Cs3RbPd2H8 (P-4)

This crystal was derived from Cs2PdH4 (P42/mnm) by replacing 25% of the Cs by Rb in an ordered pattern.

Method
Structure relaxed by r2SCAN in our DFT code. Also run on that structure: the hybrid HSE06 (our DFT code). Relaxed separately: PBEsol (our DFT code) and the machine-learned potential MACE-MPA-0.

Computing times, on virtual CPUs of a shared AMD EPYC server
Method | k-points | One run
r2SCAN (our DFT code) | 5×5×3 | 54 s on 1 CPU
PBEsol (our DFT code) | 5×5×3 | 38 s on 1 CPU
TPSS (Quantum ESPRESSO) | 5×5×3 | not given
HSE06 (our DFT code) | 3×3×2 | 46 s on 1 CPU
MACE-MPA-0 | n/a | under 1 s on 1 CPU
One run is the wall time to compute the 14-atom cell from scratch, at fixed geometry with those k-points, plus any analysis of its bands, orbitals and charges, which differs between methods.

Structure
Tetragonal, P-4 (No. 81), with a = 6.127 Å, c = 8.830 Å
H 2g (0, 1/2, 0.056), 2g (0, 1/2, 0.429), 4h (0.202, 0.323, 0.242)
Pd 2g (0, 1/2, 0.242)
Rb 1c (1/2, 1/2, 0)
Cs 1d (1/2, 1/2, 1/2), 1a (0, 0, 0), 1b (0, 0, 1/2)

Cs has 8 H at 3.10 to 3.26 Å; Rb has 8 H at 3.01 to 3.10 Å.

Stability
At 0 K, r2SCAN finds no imaginary vibration at the zone centre.

Properties
Property | Method and value
Band gap (eV) | r2SCAN gives 3.22, HSE06 gives 4.22, PBEsol gives 3.01
Formation energy (eV/atom) | r2SCAN gives −0.351, PBEsol gives −0.317, MACE-MPA-0 gives −0.350
Volume per atom (Å³) | r2SCAN gives 23.68, PBEsol gives 22.65, MACE-MPA-0 gives 23.93
Mean static permittivity | r2SCAN gives 5.8, PBEsol gives 6.3
Bulk modulus (GPa) | PBEsol gives 13, MACE-MPA-0 gives 16
Harmonic-mean electron mass (m_e) | r2SCAN gives 1.101, PBEsol gives 1.184
Long-wavelength refractive index | r2SCAN gives 1.66, PBEsol gives 1.74

In r2SCAN the gap is direct; the valence edge is mainly Pd d; the conduction edge is mainly H s and Cs d.